Relaxed structures: In2AlN3

In In2AlN3, every N atom was replaced by P, As or Sb. Each began in the structure of In2AlN3, and the atoms and the lattice relaxed within its symmetry.

In2AlN3 (Cmc21), relaxed in r2SCAN:
{"group": "Cmc2_1", "cell": {"a": 10.207, "b": 5.874, "c": 5.442}, "sites": [["Al", "4a", 0, 0.341, 0.502], ["In", "8b", 0.1619, 0.1737, 0.9996], ["N", "4a", 0, 0.3681, 0.8509], ["N", "8b", 0.1512, 0.1817, 0.3986]]}

In2AlP3 (Cmc21), relaxed in r2SCAN:
{"group": "Cmc2_1", "cell": {"a": 12.183, "b": 7.036, "c": 6.67}, "sites": [["Al", "4a", 0, 0.3387, 0.4968], ["In", "8b", 0.1638, 0.1698, 0.9954], ["P", "4a", 0, 0.3524, 0.139], ["P", "8b", 0.1576, 0.1758, 0.6121]]}

In2AlP3 (Cmc21), relaxed in PBEsol:
{"group": "Cmc2_1", "cell": {"a": 12.135, "b": 7.008, "c": 6.645}, "sites": [["Al", "4a", 0, 0.3384, 0.4967], ["In", "8b", 0.1639, 0.1698, 0.9954], ["P", "4a", 0, 0.3518, 0.1384], ["P", "8b", 0.158, 0.1753, 0.6125]]}

In2AlAs3 (Cmc21), relaxed in r2SCAN:
{"group": "Cmc2_1", "cell": {"a": 12.604, "b": 7.28, "c": 6.907}, "sites": [["Al", "4a", 0, 0.3386, 0.4965], ["As", "4a", 0, 0.3517, 0.1384], ["As", "8b", 0.1579, 0.1755, 0.6126], ["In", "8b", 0.1638, 0.1696, 0.9954]]}

In2AlSb3 (Cmc21), relaxed in r2SCAN:
{"group": "Cmc2_1", "cell": {"a": 13.582, "b": 7.844, "c": 7.457}, "sites": [["Al", "4a", 0, 0.3379, 0.4962], ["In", "8b", 0.1643, 0.1689, 0.9951], ["Sb", "4a", 0, 0.348, 0.1355], ["Sb", "8b", 0.1595, 0.1741, 0.6144]]}

In2AlSb3 (Cmc21), relaxed in PBEsol:
{"group": "Cmc2_1", "cell": {"a": 13.515, "b": 7.805, "c": 7.417}, "sites": [["Al", "4a", 0, 0.3377, 0.4961], ["In", "8b", 0.1644, 0.1689, 0.9952], ["Sb", "4a", 0, 0.3476, 0.135], ["Sb", "8b", 0.1598, 0.1737, 0.6146]]}
